Relaxed structures: HfZr2Se5Te

Sheets with different numbers of layers were taken from layered HfZr2Se5Te, stacked as in the bulk. Each sheet stands free in vacuum, and its atoms and in-plane lattice relaxed.

A sheet of HfZr2Se5Te (Cm), 1 layer, relaxed in PBE+D3(BJ) (GPAW):
9
Lattice="9.9802 -0.0006 0 -0.7067 3.6893 0 0 0 16.4541" pbc="T T F"
Se 8.558 1.639 6.538
Se 4.982 2.867 6.511
Se 2.138 0.41 6.574
Zr 6.413 1.228 8.112
Hf 2.9 2.468 8.103
Zr 9.243 3.683 8.101
Se 4.286 0.821 9.698
Se 7.104 3.273 9.699
Te 0.742 2.054 10.006

A sheet of HfZr2Se5Te (Cm), 2 layers, relaxed in PBE+D3(BJ) (GPAW):
18
Lattice="9.9572 -0.0003 0 -0.7049 3.6801 0 0 0 22.6444" pbc="T T F"
Se 2.14 0.41 6.548
Se 8.504 1.629 6.509
Se 4.979 2.861 6.522
Zr 6.393 1.225 8.139
Hf 2.891 2.461 8.09
Zr 9.214 3.673 8.061
Se 4.26 0.816 9.708
Se 7.102 3.268 9.714
Te 0.721 2.046 9.947
Se 2.137 0.409 12.734
Se 4.983 2.862 12.715
Se 8.552 1.638 12.769
Hf 0.048 0.009 14.319
Zr 6.378 1.222 14.275
Zr 2.857 2.455 14.326
Se 4.264 0.817 15.91
Se 0.731 2.048 15.912
Te 7.139 3.275 16.198
